Relaxed structures from a DFT study of S on O's site in WO3 (P21/c)

They can include metastable forms and reference structures, such as a clean host or a free molecule. Learned potentials proposed many of the starting structures, and made any amorphous part.

A periodic cell (O119SW40, charge +5, atomic moments summing to 0.7 μB), relaxed in r2SCAN:
160
Lattice="5.0934 -10.3897 7.7434 -10.3788 -5.1948 -7.7494 5.4774 -10.3897 -7.7316" pbc="T T T"
W -3.626 -14.297 -13.944
O -0.971 -16.608 -11.582
O -6.253 -11.384 -11.575
S -4.593 -16.127 -11.299
O -2.638 -17.991 -9.978
W 1.518 -14.165 -9.968
O -5.183 -13.313 -9.965
O 0.005 -13.157 -9.907
O -2.585 -12.647 -9.945
O 0.003 -18.38 -9.838
O -4.79 -15.889 -9.772
O -2.345 -15.348 -9.7
W -1.05 -16.852 -9.469
O -7.47 -10.224 -9.46
O -2.136 -10.124 -9.465
W -1.094 -21.973 -9.411
O -2.238 -20.578 -9.441
O 0.366 -15.745 -9.408
W -3.588 -13.979 -9.401
W -6.313 -11.602 -9.429
W -0.974 -11.504 -9.382
O -4.766 -10.641 -9.448
O 0.57 -10.576 -9.352
O 1.563 -19.194 -7.803
O -1.276 -17.127 -7.753
O 1.525 -13.968 -7.8
O 4.069 -12.099 -7.821
O -3.73 -8.802 -7.814
O -1.111 -22.424 -7.714
O -3.678 -13.823 -7.657
O -6.377 -12.047 -7.73
O -1.132 -11.978 -7.699
O -6.566 -6.839 -7.721
O 5.284 -10.162 -6.163
O -0.04 -20.616 -6.087
W 1.462 -19.581 -6.093
O -0.116 -15.397 -6.132
O 5.194 -15.394 -6.093
W 1.391 -14.41 -6.104
O -5.345 -10.214 -6.111
O -0.015 -10.206 -6.094
W -3.838 -9.202 -6.113
W 1.413 -9.113 -6.072
O 2.632 -20.976 -6.022
O -2.704 -15.758 -6.015
O 2.588 -15.771 -6.03
W 4.041 -11.853 -6.035
O -2.645 -10.57 -6.014
O 2.681 -10.552 -5.995
O -7.979 -5.305 -5.935
W -3.883 -14.425 -5.751
O 0.34 -17.993 -5.654
O 5.637 -12.739 -5.681
O -4.945 -7.6 -5.653
O -2.35 -18.38 -5.564
W -1.176 -17.008 -5.56
O 2.977 -13.187 -5.551
O 0.375 -12.795 -5.586
O -7.649 -7.974 -5.552
O 0.36 -7.584 -5.623
W -6.468 -6.621 -5.562
O 2.934 -23.564 -5.456
O 0.401 -23.232 -5.517
W -1.147 -22.172 -5.533
O 2.947 -18.37 -5.538
W 4.102 -16.975 -5.526
O -2.316 -13.174 -5.469
O -4.93 -12.795 -5.53
W -6.474 -11.762 -5.547
W -1.149 -11.789 -5.521
O -2.336 -7.977 -5.536
O 2.99 -7.975 -5.527
W -1.213 -6.568 -5.542
O 1.38 -19.784 -3.93
O -1.206 -16.607 -3.85
O -3.946 -14.73 -3.905
O 1.296 -14.667 -3.923
O 6.61 -14.59 -3.921
O 4.332 -11.28 -3.912
O -3.962 -9.404 -3.93
O 1.384 -9.403 -3.918
O -3.966 -4.226 -3.934
O 4.15 -21.732 -3.809
O 4.085 -16.56 -3.823
O -6.492 -11.355 -3.84
O -1.124 -11.352 -3.822
O -1.188 -6.182 -3.834
O -2.784 -12.778 -2.313
O -2.776 -2.408 -2.274
W 1.356 -19.386 -2.222
W 6.613 -19.33 -2.212
O 5.089 -18.376 -2.151
O -2.831 -18.04 -2.221
O 2.48 -17.954 -2.214
O 7.798 -17.961 -2.209
W 1.152 -14.442 -2.194
W 6.599 -14.214 -2.211
W -3.896 -14.139 -2.16
O -5.442 -13.214 -2.189
O -0.234 -13.246 -2.151
O 5.044 -13.193 -2.153
O 2.36 -12.794 -2.221
W -3.926 -9.068 -2.219
W 1.368 -8.969 -2.215
O -0.166 -8.014 -2.159
O -2.791 -7.624 -2.237
O 2.554 -7.616 -2.221
W 1.244 -3.959 -2.221
O -0.173 -2.841 -2.237
O -0.195 -18.427 -2.144
O 8.217 -20.554 -1.76
O -2.412 -15.395 -1.759
O -2.405 -10.207 -1.772
W -1.453 -16.954 -1.706
W 3.981 -16.77 -1.671
O 0.218 -15.899 -1.696
O -5 -15.821 -1.657
O 5.526 -15.787 -1.674
O 2.85 -15.339 -1.731
W 3.718 -11.831 -1.662
W -1.19 -11.586 -1.674
O -5.021 -10.606 -1.702
O 2.927 -10.219 -1.735
W -1.353 -6.455 -1.678
O 0.253 -5.459 -1.686
O -2.454 -5.027 -1.728
O 0.315 -10.616 -1.637
O -3.856 -13.868 -0.158
O 1.316 -13.997 -0.069
O 6.6 -13.971 -0.06
O 1.365 -8.788 -0.06
O 1.314 -3.609 -0.089
O 6.675 -19.155 -0.041
O 3.894 -17.181 0.03
O -1.381 -12.013 0.018
O -1.394 -6.836 0.025
O 3.855 -12.077 0.065
O -0.3 -15.413 1.591
W 1.18 -14.4 1.639
W 6.543 -14.412 1.638
O -0.25 -10.214 1.649
O 5.026 -10.185 1.619
W 1.243 -9.17 1.647
W 1.218 -3.988 1.623
O 2.403 -15.761 1.727
O 7.731 -15.786 1.684
O 5.023 -15.398 1.654
O 2.43 -10.569 1.729
O 2.42 -5.36 1.692
O 0.154 -12.803 2.13
O 5.422 -12.79 2.126
W 3.887 -11.829 2.136
O 0.15 -7.595 2.133
O 2.753 -13.185 2.23
W -1.362 -11.766 2.225
O 2.758 -7.963 2.189
O 6.467 -14.677 3.808
O 1.173 -9.388 3.826
O 3.943 -11.328 3.892
W 3.859 -11.529 5.803

A periodic cell (O47SW16), relaxed in r2SCAN:
64
Lattice="0 -10.3897 0 10.5708 0 0.0118 5.0934 -5.1948 7.7434" pbc="T T T"
O 3.894 -6.832 0.016
O 9.318 -6.823 0.025
O 6.619 -3.471 0.164
O 2.444 -10.668 1.443
O 10.259 -10.214 1.478
W 1.132 -3.832 1.648
O 7.637 -10.612 1.729
O 5.013 -10.169 1.678
W 6.418 -9.019 1.654
O 2.365 -5.407 1.731
O 7.7 -5.441 1.728
O 5.013 -4.993 1.734
O 10.302 -4.995 1.709
W 1.247 -9.362 1.787
W 3.968 -11.815 2.141
W 9.03 -11.691 2.142
O 2.809 -8.067 2.125
O 8.105 -8.042 2.117
O 5.464 -7.529 2.064
W 3.72 -6.537 2.143
W 6.533 -4.127 2.122
O 2.817 -2.833 2.094
O 10.757 -2.338 2.059
O 10.79 -7.636 2.156
W 9.285 -6.655 2.169
O 5.495 -2.386 2.244
O 8.116 -2.839 2.265
O 3.786 -11.345 3.84
O 6.514 -9.36 3.78
O 11.813 -4.147 3.797
O 9.252 -11.315 3.862
S 11.833 -9.875 3.918
O 3.849 -6.252 3.893
O 9.196 -6.26 3.895
O 6.511 -4.272 3.911
O 4.867 -13.202 5.51
O 7.563 -12.716 5.502
W 6.608 -9.103 5.518
W 11.906 -3.893 5.534
O 10.207 -13.205 5.575
O 12.849 -12.712 5.566
O 4.902 -8.053 5.567
O 10.152 -8.047 5.647
O 7.564 -7.558 5.56
O 12.795 -7.512 5.643
W 6.421 -14.048 5.861
O 5.359 -10.611 5.945
O 8.009 -10.193 5.923
O 13.298 -4.977 5.943
W 9.273 -11.716 6.044
W 3.991 -6.542 6.008
W 9.107 -6.354 6.03
O 10.646 -5.385 5.968
O 7.963 -4.962 6.041
W 14.372 -11.545 6.066
W 11.699 -8.837 6.128
O 5.372 -5.4 6.081
O 13.286 -10.122 6.245
O 10.649 -10.594 6.288
O 6.391 -8.83 7.648
O 11.693 -13.993 7.658
O 6.422 -13.817 7.656
O 9.139 -6.793 7.741
O 14.317 -6.84 7.745

A periodic cell (O47SW16, charge +2), relaxed in r2SCAN:
64
Lattice="0 -10.3897 0 10.5708 0 0.0118 5.0934 -5.1948 7.7434" pbc="T T T"
O 6.781 -3.551 0.023
O 3.753 -6.874 0.077
O 9.204 -1.537 0.072
O 2.563 -10.57 1.449
O 5.107 -10.234 1.607
W 1.389 -9.209 1.564
W 6.472 -9.052 1.641
O 10.339 -5.029 1.646
W 1.159 -3.861 1.635
O 7.753 -5.408 1.72
O 5.071 -5.018 1.659
O 7.773 -10.515 1.793
O 10.468 -10.189 1.829
O 2.425 -5.359 1.771
W 6.579 -4.087 1.837
O 8.112 -7.983 2.139
O 5.434 -7.561 2.055
O 2.81 -2.8 2.088
O 5.545 -2.422 2.099
O 10.742 -2.364 2.099
W 4.014 -1.455 2.088
O 10.827 -7.631 2.196
W 9.319 -6.645 2.184
W 3.785 -6.533 2.205
W 9.107 -11.698 2.268
O 2.779 -8.051 2.321
O 8.103 -2.796 2.304
O 3.967 -11.459 3.8
O 6.438 -9.331 3.793
O 6.487 -4.298 3.824
O 11.709 -4.147 3.804
O 3.929 -6.161 3.912
O 9.192 -6.184 3.883
O 9.232 -11.337 3.989
S 12.034 -10.338 4.176
O 4.896 -13.24 5.545
O 7.559 -12.799 5.478
O 12.872 -12.784 5.516
O 13.145 -10.221 5.479
W 6.407 -8.961 5.507
O 10.121 -8.057 5.451
O 7.551 -7.546 5.525
W 11.694 -3.788 5.52
O 10.182 -13.151 5.642
O 4.855 -7.979 5.584
O 12.803 -7.538 5.573
W 6.519 -3.832 5.553
W 11.648 -8.84 5.926
W 14.469 -11.738 5.974
O 5.251 -10.552 5.974
O 7.864 -10.217 6.003
W 9.11 -6.406 6.003
O 10.631 -5.41 5.994
O 13.238 -4.984 5.981
W 14.429 -6.349 6.106
O 5.379 -5.379 6.113
O 7.978 -4.973 6.069
W 9.103 -11.554 6.153
O 10.527 -10.52 6.447
O 6.409 -13.886 7.625
O 11.737 -13.979 7.661
O 14.296 -11.932 7.705
O 6.386 -8.778 7.654
O 9.14 -6.895 7.688

A periodic cell (O119SW40, charge +2), relaxed in r2SCAN:
160
Lattice="5.0934 -10.3897 7.7434 -10.3788 -5.1948 -7.7494 5.4774 -10.3897 -7.7316" pbc="T T T"
W -3.537 -14.347 -13.877
O -5.039 -15.351 -13.587
O -6.314 -11.346 -11.568
S -3.416 -15.508 -11.283
O -2.586 -18.021 -9.97
O -2.339 -15.432 -9.966
W 1.525 -14.173 -9.951
O -5.379 -13.221 -9.963
O -0.018 -13.177 -9.922
O -2.674 -12.754 -9.925
O 0.028 -18.423 -9.82
W -0.972 -16.954 -9.499
W -3.861 -14.022 -9.535
O -4.848 -10.614 -9.459
O -2.229 -10.204 -9.466
W -1.085 -21.963 -9.397
O -2.258 -20.596 -9.424
O 0.372 -15.742 -9.433
W -1.039 -11.575 -9.393
W -6.423 -11.526 -9.427
O 0.465 -10.582 -9.374
O -7.535 -10.131 -9.423
O -4.953 -15.73 -9.064
O 1.569 -19.215 -7.81
O -1.262 -17.076 -7.767
O 1.52 -13.95 -7.793
O -3.752 -8.813 -7.83
O -6.413 -6.863 -7.757
O -1.109 -22.409 -7.695
O -3.662 -13.922 -7.705
O -6.449 -11.996 -7.732
O -1.147 -12.023 -7.695
O 4.176 -11.938 -7.655
O -7.884 -5.363 -6.228
O -0.06 -20.593 -6.08
W 1.467 -19.597 -6.098
O -0.077 -15.37 -6.088
O 5.197 -15.384 -6.068
W 1.443 -14.371 -6.089
O -2.641 -10.586 -6.056
O -5.338 -10.202 -6.086
O -0.033 -10.201 -6.073
W -3.809 -9.206 -6.122
W 1.453 -9.166 -6.077
O 2.613 -20.994 -6.039
O -2.703 -15.761 -5.985
O 2.61 -15.755 -6.045
O 2.678 -10.528 -6.008
W -3.884 -14.415 -5.873
O 0.356 -17.978 -5.671
O -4.884 -7.603 -5.666
O -2.324 -18.359 -5.586
O 2.949 -18.372 -5.552
W -1.149 -16.983 -5.572
O -4.942 -12.782 -5.593
O 0.384 -12.782 -5.562
W -6.478 -11.745 -5.551
O -7.609 -7.978 -5.602
O -2.308 -7.995 -5.567
O 0.378 -7.589 -5.57
W -6.408 -6.633 -5.636
O 2.974 -23.576 -5.516
O 0.402 -23.197 -5.494
W -1.121 -22.186 -5.524
W 4.111 -16.979 -5.53
O -2.313 -13.173 -5.492
O 2.972 -13.142 -5.522
O 5.652 -12.771 -5.539
W -1.15 -11.797 -5.52
W 4.116 -11.753 -5.457
O 2.98 -7.963 -5.538
W -1.154 -6.593 -5.535
O 1.383 -19.797 -3.947
O -1.173 -16.589 -3.857
O -3.928 -14.632 -3.924
O 1.401 -14.631 -3.923
O 6.629 -14.599 -3.908
O -3.893 -9.416 -3.938
O 1.38 -9.4 -3.904
O -6.406 -6.266 -3.907
O -3.93 -4.223 -3.918
O 4.097 -21.755 -3.806
O 4.065 -16.568 -3.821
O -6.501 -11.357 -3.842
O -1.166 -11.369 -3.815
O -1.201 -6.186 -3.828
O 4.089 -11.362 -3.737
W 1.337 -19.398 -2.235
W 6.649 -19.379 -2.201
O -0.196 -18.414 -2.205
O 5.096 -18.403 -2.165
O -2.828 -17.966 -2.232
O 2.488 -17.994 -2.203
O 7.783 -17.978 -2.204
W -3.964 -14.176 -2.176
W 1.41 -14.247 -2.213
W 6.59 -14.189 -2.2
O -5.484 -13.204 -2.199
O -0.199 -13.249 -2.16
O -2.806 -12.8 -2.212
O 2.467 -12.802 -2.2
W -3.786 -9.108 -2.216
W 1.337 -8.975 -2.203
O -0.217 -8.018 -2.151
O -2.794 -7.603 -2.228
O 2.451 -7.549 -2.205
W 1.3 -3.767 -2.227
O -0.239 -2.805 -2.184
O -2.802 -2.382 -2.191
O 5.095 -13.149 -2.114
O -2.398 -10.235 -1.767
O 8.152 -20.57 -1.682
W -1.262 -16.793 -1.711
W 4.032 -16.836 -1.667
O -5.015 -15.795 -1.691
O 0.26 -15.809 -1.689
O 5.526 -15.793 -1.68
O -2.423 -15.392 -1.716
O 2.861 -15.41 -1.701
W -1.165 -11.708 -1.676
O -5.038 -10.596 -1.709
O 2.804 -10.199 -1.674
W -1.271 -6.392 -1.669
O 0.247 -5.396 -1.69
O -2.459 -5.012 -1.722
W 3.99 -11.58 -1.566
O 0.248 -10.606 -1.648
O -4.01 -13.906 -0.102
O 1.275 -3.555 -0.061
O 6.63 -19.143 -0.039
O 3.955 -17.224 0.04
O 1.345 -13.966 -0.044
O 6.601 -13.974 -0.049
O -1.337 -12.043 0.038
O 1.314 -8.759 -0.039
O -1.358 -6.801 0.037
O 3.798 -12.097 0.107
O -0.256 -15.392 1.632
W 1.211 -3.966 1.646
O 2.423 -15.782 1.694
O 7.721 -15.767 1.698
O 5.022 -15.399 1.673
W 1.258 -14.398 1.655
W 6.548 -14.399 1.657
O 2.401 -10.575 1.713
O -0.28 -10.187 1.681
O 5.007 -10.191 1.66
W 1.263 -9.17 1.666
O 2.412 -5.357 1.696
O 0.172 -12.785 2.17
O 5.434 -12.791 2.165
W -1.315 -11.754 2.219
W 3.897 -11.829 2.229
O 2.756 -7.968 2.188
O 0.154 -7.588 2.17
O 2.745 -13.206 2.288
O 6.466 -14.6 3.818
O 1.188 -9.417 3.828
O 3.892 -11.341 3.921
W 3.825 -11.582 6.102

A periodic cell (O47SW16, charge +2), relaxed in r2SCAN:
64
Lattice="0 -10.3897 0 10.5708 0 0.0118 5.0934 -5.1948 7.7434" pbc="T T T"
O 6.634 -3.477 0.017
O 3.748 -6.871 0.11
O 9.247 -1.472 0.116
O 2.555 -10.521 1.374
O 5.145 -10.23 1.594
W 1.498 -9.094 1.595
O 7.728 -5.378 1.631
O 5.03 -4.996 1.636
O 10.325 -4.968 1.623
W 1.171 -3.842 1.649
W 6.505 -9.042 1.654
O 7.871 -10.459 1.808
O 2.421 -5.346 1.815
W 6.557 -4.063 1.795
O 5.445 -7.549 2.049
W 4.005 -11.804 2.116
O 2.791 -2.754 2.131
O 10.746 -2.3 2.071
O 8.106 -7.938 2.185
O 10.841 -7.55 2.174
W 9.314 -6.601 2.185
W 3.845 -6.46 2.2
O 8.077 -2.823 2.249
O 5.51 -2.408 2.199
W 9.087 -11.756 2.287
O 2.822 -8.032 2.322
O 10.612 -10.067 2.492
O 3.9 -11.325 3.798
S 11.742 -10.297 3.819
O 6.428 -9.352 3.791
O 6.497 -4.307 3.781
O 11.671 -4.14 3.799
O 3.962 -6.168 3.916
O 9.194 -6.125 3.874
O 9.136 -11.49 4.022
O 4.885 -13.202 5.446
O 10.177 -8.044 5.437
O 12.893 -12.82 5.489
W 6.465 -9.004 5.508
O 7.588 -7.587 5.491
W 6.404 -3.805 5.511
W 11.737 -3.818 5.522
O 7.543 -12.843 5.556
O 12.853 -7.613 5.556
O 10.196 -13.17 5.71
O 4.887 -7.997 5.653
O 13.127 -10.257 5.917
W 11.671 -8.898 5.894
W 14.391 -11.617 6.023
O 5.275 -10.564 6
O 7.864 -10.254 5.988
W 9.094 -6.377 6.024
O 10.62 -5.396 6.02
O 13.216 -5.048 5.955
W 14.445 -6.411 6.117
O 5.351 -5.384 6.074
O 7.927 -5.012 6.089
W 9.108 -11.628 6.168
O 10.502 -10.537 6.394
O 6.257 -13.934 7.65
O 11.8 -13.971 7.68
O 14.35 -11.999 7.733
O 6.451 -8.774 7.674
O 9.14 -6.902 7.702

A periodic cell (O47SW16, charge +2), relaxed in r2SCAN:
64
Lattice="0 -10.3897 0 10.5708 0 0.0118 5.0934 -5.1948 7.7434" pbc="T T T"
O 9.43 -6.872 0.124
O 3.975 -1.522 0.077
O 10.26 -10.171 1.51
O 7.674 -10.556 1.621
W 1.159 -9.138 1.554
W 6.506 -9.147 1.647
W 1.251 -3.946 1.648
O 4.993 -10.163 1.731
O 7.704 -5.378 1.683
O 2.456 -5.324 1.658
O 5.022 -4.988 1.67
O 10.343 -5.02 1.75
W 6.518 -4.035 1.792
O 2.343 -10.459 1.923
W 9.147 -11.78 2.123
O 5.435 -7.556 2.138
O 10.699 -2.362 2.125
O 8.06 -7.965 2.158
O 2.716 -7.945 2.216
W 3.877 -6.591 2.202
W 9.239 -6.599 2.234
O 8.024 -2.8 2.172
O 2.744 -2.711 2.159
O 5.432 -2.395 2.238
W 3.941 -11.746 2.272
O 10.761 -7.676 2.372
O 9.079 -11.349 3.83
O 6.546 -9.376 3.812
O 6.497 -4.287 3.808
O 11.863 -4.143 3.828
O 9.128 -6.164 3.927
O 3.927 -6.118 3.896
O 3.885 -11.362 3.989
S 11.587 -10.506 4.262
O 12.936 -7.585 5.398
O 4.938 -13.221 5.535
O 10.223 -13.17 5.488
O 7.577 -12.78 5.486
W 6.476 -8.972 5.518
O 4.935 -7.99 5.512
W 6.393 -3.847 5.526
W 11.761 -3.763 5.538
O 10.251 -7.965 5.589
O 7.627 -7.568 5.59
O 12.934 -12.768 5.682
O 10.709 -10.644 5.734
W 11.787 -8.838 5.87
W 8.993 -11.684 5.99
O 5.431 -10.607 6.029
O 8.011 -10.175 6.036
W 14.453 -6.387 6.041
O 10.661 -5.369 6.018
O 13.278 -5.022 6.035
W 9.12 -6.334 6.108
O 5.428 -5.414 6.11
O 7.99 -4.935 6.059
W 14.45 -11.543 6.177
O 13.358 -10.142 6.357
O 6.449 -13.879 7.624
O 11.632 -13.958 7.679
O 9.104 -11.977 7.706
O 6.373 -8.769 7.678
O 11.662 -8.721 7.736
O 14.296 -6.873 7.723

A periodic cell (O119SW40, charge +4), relaxed in r2SCAN:
160
Lattice="5.0934 -10.3897 7.7434 -10.3788 -5.1948 -7.7494 5.4774 -10.3897 -7.7316" pbc="T T T"
O -0.965 -16.62 -11.56
O -6.285 -11.356 -11.569
S -4.431 -16.056 -11.133
O -5.27 -13.263 -9.977
O -2.609 -12.728 -9.975
O -2.608 -18.028 -9.915
W 1.522 -14.178 -9.936
O -0.002 -13.177 -9.893
O 0.004 -18.386 -9.841
O -2.308 -15.395 -9.673
W -3.7 -14.051 -9.565
O -4.777 -15.983 -9.546
O -2.188 -10.168 -9.466
W -1.091 -21.978 -9.395
O -2.242 -20.599 -9.42
W -1.061 -16.83 -9.437
O 0.395 -15.757 -9.387
W -6.345 -11.582 -9.423
W -1.011 -11.54 -9.389
O -4.8 -10.625 -9.441
O 0.516 -10.585 -9.355
O -7.497 -10.196 -9.439
O 1.55 -19.189 -7.791
O -3.782 -13.97 -7.769
O 1.538 -13.95 -7.765
O -3.748 -8.798 -7.805
O -1.111 -22.424 -7.696
O -1.239 -17.127 -7.718
O -6.398 -12.033 -7.726
O -1.159 -11.997 -7.7
O 4.12 -12.012 -7.697
O -6.547 -6.809 -7.71
W 1.483 -24.66 -6.196
O -0.058 -20.593 -6.076
W 1.459 -19.582 -6.083
O -0.094 -15.381 -6.092
O 5.206 -15.386 -6.056
W 1.406 -14.386 -6.067
O -5.36 -10.196 -6.087
O -0.045 -10.197 -6.077
O 5.294 -10.128 -6.102
W -3.844 -9.189 -6.099
W 1.417 -9.131 -6.056
O 2.624 -20.97 -6.016
O -2.704 -15.763 -6.025
O 2.616 -15.738 -6.004
O -2.665 -10.567 -6.016
W -3.877 -14.417 -5.872
O 2.661 -10.526 -5.948
O -7.979 -5.295 -5.92
W 4.104 -11.794 -5.838
O -2.345 -18.374 -5.556
O 0.351 -17.98 -5.624
O -4.918 -12.783 -5.585
O 0.371 -12.778 -5.569
O 5.646 -12.745 -5.617
O -4.942 -7.583 -5.644
O 0.359 -7.578 -5.585
O 2.937 -23.55 -5.463
O 0.396 -23.2 -5.512
W -1.157 -22.16 -5.527
O 2.947 -18.358 -5.53
W -1.168 -17.007 -5.549
W 4.11 -16.972 -5.508
O -2.327 -13.177 -5.546
O 2.982 -13.124 -5.478
W -6.46 -11.767 -5.544
W -1.161 -11.78 -5.53
O -7.634 -7.973 -5.55
O -2.338 -7.978 -5.531
O 2.973 -7.956 -5.525
W -6.465 -6.601 -5.544
W -1.199 -6.577 -5.52
O -3.933 -14.671 -3.951
O 1.375 -19.778 -3.922
O 1.324 -14.652 -3.909
O 6.649 -14.598 -3.912
O -3.952 -9.396 -3.923
O 1.379 -9.398 -3.901
O -3.941 -4.217 -3.905
O 4.134 -21.738 -3.801
O -1.215 -16.595 -3.841
O 4.084 -16.563 -3.802
O -6.486 -11.372 -3.835
O -1.168 -11.372 -3.825
O 4.423 -11.126 -3.849
O -1.202 -6.184 -3.812
O -2.786 -12.785 -2.294
W 1.345 -19.381 -2.212
W 6.609 -19.346 -2.195
O -2.836 -18.026 -2.198
O 2.48 -17.963 -2.193
O 7.79 -17.978 -2.189
W 1.181 -14.402 -2.183
W 6.591 -14.212 -2.2
W -3.917 -14.149 -2.216
O -5.458 -13.217 -2.197
O -0.213 -13.234 -2.155
O 5.04 -13.226 -2.179
O 2.41 -12.794 -2.215
W -3.944 -9.046 -2.21
W 1.359 -8.974 -2.197
O -2.793 -7.622 -2.207
O 2.513 -7.592 -2.204
W 1.25 -3.923 -2.199
O -0.196 -2.835 -2.17
O -2.779 -2.407 -2.197
O -0.205 -18.416 -2.141
O 5.082 -18.389 -2.145
O -0.182 -8.021 -2.139
O -2.423 -15.395 -1.759
O 8.186 -20.573 -1.706
W -1.432 -16.92 -1.693
W 3.993 -16.775 -1.65
O 0.228 -15.876 -1.697
O -5.009 -15.811 -1.678
O 5.54 -15.807 -1.663
O 2.858 -15.351 -1.705
W -1.217 -11.584 -1.665
O -5.022 -10.611 -1.694
O -2.412 -10.208 -1.747
O 2.902 -10.209 -1.693
W -1.334 -6.449 -1.656
O 0.254 -5.451 -1.673
O -2.447 -5.026 -1.703
W 3.758 -11.794 -1.63
O 0.296 -10.615 -1.643
O -3.875 -13.886 -0.16
O 1.305 -3.591 -0.051
O 6.652 -19.164 -0.026
O 1.317 -13.985 -0.05
O 6.572 -13.971 -0.046
O -1.371 -12.018 0.031
O 1.349 -8.782 -0.04
O 3.911 -17.186 0.053
O 3.862 -12.076 0.084
O -1.374 -6.824 0.051
O -0.294 -15.392 1.638
O 2.4 -15.766 1.732
O 7.715 -15.768 1.696
O 5.009 -15.39 1.683
W 1.205 -14.394 1.658
W 6.524 -14.396 1.654
O 2.419 -10.577 1.737
O -0.262 -10.198 1.672
O 5.006 -10.194 1.674
W 1.253 -9.168 1.668
O 2.421 -5.379 1.691
W 1.242 -3.998 1.657
O 0.16 -12.791 2.156
O 5.425 -12.782 2.165
W -1.343 -11.756 2.227
W 3.887 -11.818 2.221
O 2.77 -7.975 2.197
O 0.161 -7.591 2.161
O 2.749 -13.189 2.254
O 6.452 -14.644 3.831
O 1.182 -9.402 3.841
O 3.905 -11.36 3.95
W 3.841 -11.553 5.958

A periodic cell (O47SW16, charge +4), relaxed in r2SCAN:
64
Lattice="0 -10.3897 0 10.5708 0 0.0118 5.0934 -5.1948 7.7434" pbc="T T T"
O 6.588 -3.411 0.019
O 9.124 -1.63 0.019
W 1.22 -9.156 1.483
O 10.337 -10.189 1.64
W 6.405 -9.064 1.622
O 7.727 -5.359 1.631
O 5.044 -5.021 1.634
W 1.113 -3.864 1.615
O 2.417 -10.485 1.662
O 7.709 -10.516 1.742
O 5.026 -10.232 1.692
O 2.423 -5.325 1.717
O 10.314 -5.056 1.704
W 6.534 -4.065 1.869
O 5.359 -7.573 2.013
O 10.669 -2.372 2.039
O 8.021 -7.948 2.091
O 2.719 -2.753 2.054
W 3.918 -11.81 2.171
W 9.053 -11.689 2.2
W 9.245 -6.637 2.209
W 3.742 -6.515 2.182
O 2.655 -7.981 2.271
O 10.74 -7.689 2.293
O 8.003 -2.776 2.272
O 5.409 -2.441 2.262
O 6.474 -9.305 3.786
O 6.481 -4.416 3.807
O 11.77 -4.109 3.793
O 3.756 -11.397 3.895
O 9.206 -11.347 3.917
O 3.905 -6.185 3.893
O 9.09 -6.197 3.901
S 13.283 -9.164 4.634
O 7.463 -12.813 5.392
O 12.926 -7.773 5.379
O 4.861 -13.333 5.451
W 6.459 -8.985 5.503
O 10.102 -8.085 5.476
W 6.431 -3.964 5.532
W 11.713 -3.785 5.507
O 10.135 -13.224 5.554
O 12.835 -12.744 5.616
O 4.871 -8.024 5.557
O 7.559 -7.554 5.582
O 5.376 -10.684 5.9
O 10.629 -5.436 5.949
W 3.966 -11.793 6
W 8.903 -11.773 6
O 7.958 -10.217 5.967
O 13.387 -10.047 6.013
W 9.104 -6.377 6.043
O 13.204 -5.08 5.952
O 10.632 -10.714 6.128
W 11.39 -9.126 6.066
W 14.411 -6.419 6.081
O 5.394 -5.458 6.131
O 7.977 -4.934 6.079
O 6.354 -13.852 7.548
O 11.635 -14.041 7.632
O 6.328 -8.849 7.622
O 8.856 -12.081 7.712
O 14.436 -12.023 7.738
O 9.111 -6.798 7.744
